Ba3Sr3P4O16 (C2/m)

The starting structure is that of Ba3P2O8 (R-3m), with half of the Ba replaced by Sr in one ordered arrangement.

How was it computed?
Quantum ESPRESSO relaxed the cell in PBEsol, with GBRV 1.5 ultrasoft PBEsol pseudopotentials, cutoffs of 45 Ry for the orbitals and 360 Ry for the density, and Gaussian smearing of 0.02 eV. A copy was also relaxed with the machine-learned potential SevenNet-0+D3(BJ).

Computing times, on virtual CPUs of a shared server
Method | k-points | One run
PBEsol (Quantum ESPRESSO) | 4×4×3 | 5.5 min on 8 CPUs
HSE06@PBE (GPAW) | 2×2×2 | not given
SevenNet-0+D3(BJ) | n/a | under 1 s on 1 CPU
One run is the wall time to compute the 26-atom cell from scratch, at fixed geometry with those k-points, plus any analysis of its bands, orbitals and charges, which differs between methods.

The formation energy's elemental references include orthorhombic P.

Where are the atoms?
data_Ba3Sr3P4O16
_symmetry_space_group_name_H-M 'C2/m'
_symmetry_Int_Tables_number 12
_cell_length_a 13.998
_cell_length_b 5.5
_cell_length_c 9.469
_cell_angle_alpha 90
_cell_angle_beta 103.46
_cell_angle_gamma 90
loop_
_atom_site_label
_atom_site_fract_x
_atom_site_fract_y
_atom_site_fract_z
O1 0.3463 0 0.6174
O2 0.1541 0.2679 0.1515
O3 0.3564 0.2699 0.3704
O4 0.8519 0 0.1363
O5 0.0074 0 0.337
O6 0.502 0 0.1738
P1 0.6154 0 0.2145
P2 0.1058 0 0.6958
Sr1 0.1864 0 0.4019
Sr2 0 0.5 0.5
Ba1 0.3122 0 0.1078
Ba2 0 0 0

P has 4 O at 1.54 to 1.56 Å.

What does the calculation predict?
Property | Method and value
Formation energy (eV/atom) | PBEsol gives −2.985, SevenNet-0+D3(BJ) gives −3.025
Bulk modulus (GPa) | SevenNet-0+D3(BJ) gives 78

What is known of its stability?
At 0 K, SevenNet-0+D3(BJ) finds no imaginary vibration in a supercell of 52 atoms.